Crystal record: WSn2TaS8 (P3m1)

WSn2TaS8 was derived from WMo2ReS8 (P3m1; itself made from MoS2 by substitution) by replacing Mo by Sn, then replacing Re by Ta.

We optimised the atoms and lattice with plane-wave PBE+D3(BJ) in VASP, keeping the symmetry.

Computing times, on virtual CPUs of a shared server
Method | k-points | One run
PBE+D3(BJ) (VASP) | 11×11×2 | 3.4 min on 4 CPUs
r2SCAN+rVV10 (VASP) | 11×11×2 | 24 min on 4 CPUs
One run is the wall time to compute the 12-atom cell from scratch, at fixed geometry with those k-points, plus any analysis of its bands, orbitals and charges, which differs between methods.

A machine-learned potential finds that this structure, once disturbed, distorts and gains at least 108 meV per atom. The density of states is a broadened average over interpolated bands, and can be 20% or more from the value at the Fermi level itself. The formation energy's elemental references include the S8 molecule.

Formation energy (eV/atom): PBE+D3(BJ) gives −0.571
Volume per atom (Å³): PBE+D3(BJ) gives 19.92
Density of states within 0.4 eV of E_F (states/eV per atom): PBE+D3(BJ) gives 0.23

It has no band gap in PBE+D3(BJ), and the states at the Fermi level are mainly Ta d and S p.

The crystal is trigonal, P3m1 (No. 156), with a = 3.398 Å, c = 23.912 Å. Its sites are S 1b (1/3, 2/3, 0.3051), 1a (0, 0, 0.1883), 1b (1/3, 2/3, 0.4423), 1a (0, 0, 0.0599), 1b (1/3, 2/3, 0.8133), 1a (0, 0, 0.6950), 1b (1/3, 2/3, 0.9382), 1a (0, 0, 0.5579); Sn 1a (0, 0, 0.3736), 1b (1/3, 2/3, 0.6263); W 1a (0, 0, 0.8757); Ta 1b (1/3, 2/3, 0.1245).